Relaxed structures: Ti2Ni2GeSi3

In Ti2Ni2GeSi3, every Ti atom was replaced by Zr, Nb or Hf. Each began in the structure of Ti2Ni2GeSi3, and the atoms and the lattice relaxed within its symmetry.

Zr2Ni2GeSi3 (Pm), held on the lattice of Ti2Ni2GeSi3, relaxed in PBE (VASP):
{"group": "Pm", "cell": {"a": 5.911, "b": 2.905, "c": 6.577, "beta": 90.42}, "sites": [["Ge", "1b", 0.3178, 0.5, 0.9062], ["Ni", "1a", 0.5213, 0, 0.6747], ["Ni", "1a", 0.9939, 0, 0.8174], ["Si", "1a", 0.1752, 0, 0.5104], ["Si", "1a", 0.6743, 0, 0.9985], ["Si", "1b", 0.8256, 0.5, 0.5877], ["Zr", "1b", 0.496, 0.5, 0.309], ["Zr", "1b", 0.9958, 0.5, 0.196]]}
